Trigonal TiPt3S3Se5 from first principles

TiPt3S3Se5 was modelled from VPt3S3Se5 (P3m1; itself made from PtSe2 by substitution) by replacing V by Ti.

How was it computed?
Our DFT code relaxed the cell in rVV10, with our DFT code's soft PAW datasets, plane waves to 420 eV, Gaussian smearing of 0.1 eV. A copy was also relaxed with the hybrid HSE06+D3(BJ) (our DFT code) and r2SCAN+D3(BJ) (our DFT code).

Computing times, on virtual CPUs of a shared AMD EPYC server
Method | k-points | One run
rVV10 (our DFT code) | 11×11×2 | 80 s on 1 CPU
r2SCAN+D3(BJ) (our DFT code) | 11×11×2 | 78 s on 1 CPU
MS0 (VASP) | 11×11×2 | not given
HSE06+D3(BJ) (our DFT code) | 10×10×2 | 78 s on 8 CPUs
HSE06+D3(BJ) (VASP) | 10×10×2 | not given
PBEsol+DMFT (w2dynamics) | 10×10×2 | not given
One run is the wall time to compute the 12-atom cell from scratch, at fixed geometry with those k-points, plus any analysis of its bands, orbitals and charges, which differs between methods. HSE06+D3(BJ) (VASP) takes its exact exchange from every second k-point along each axis. DMFT's k-points and times are for primitive cells, which can have fewer atoms, and one run covers its bands and all the iterations of its loop.

The formation energy's elemental references include the S8 molecule. HSE06+D3(BJ) (our DFT code): In tests on layered crystals, this functional made a layer's own lattice about 1% too small, and put the layers about 3% too close. HSE06+D3(BJ) tends to make a metal's bands too wide and its moments too large, so a GGA is often nearer to measurement. The density of states is a broadened average over interpolated bands, and can be 20% or more from the value at the Fermi level itself. The geometry comes from the rVV10 functional, which tends to make lattice constants too large, by up to about 3%.

Where are the atoms?
The crystal is trigonal (P3m1). Its primitive cell in extended XYZ format, in Å:
12
Lattice="3.6903 0 0 -1.8452 3.1959 0 0 0 21.5864" pbc="T T T"
S 0 2.131 1.233
S 1.845 1.065 9.631
S 1.845 1.065 14.812
Ti 0 0 5.428
Se 1.845 1.065 3.921
Se 0 2.131 6.928
Se 0 2.131 12.228
Se 1.845 1.065 20.218
Se 0 2.131 17.417
Pt 0 0 21.583
Pt 0 0 10.867
Pt 0 0 16.047

What does the calculation predict?
Formation energy (eV/atom): rVV10 gives −0.560, HSE06+D3(BJ) gives −0.676, r2SCAN+D3(BJ) gives −0.671
Volume per atom (Å³): rVV10 gives 21.22, HSE06+D3(BJ) gives 18.96, r2SCAN+D3(BJ) gives 20.63
Bulk modulus (GPa): rVV10 gives 47, r2SCAN+D3(BJ) gives 44
Density of states within 0.4 eV of E_F (states/eV per atom): rVV10 gives 0.31, HSE06+D3(BJ) gives 0.12

It has no band gap in rVV10. It has none in HSE06+D3(BJ) either. Dynamical mean-field theory (PBEsol+DMFT in w2dynamics; U = 3.7 eV and J = 0.57 eV on Ti d; a static U of 3 eV on S p and 3 eV on Se p) describes the paramagnet at 600 K. Such results depend on U and J, and some true Mott insulators stay metals. The paramagnet is a semimetal, or has a gap too narrow to survive at this temperature. It has no large unscreened d moment.

What is known of its stability?
At 0 K, rVV10 finds no imaginary vibration at the zone centre.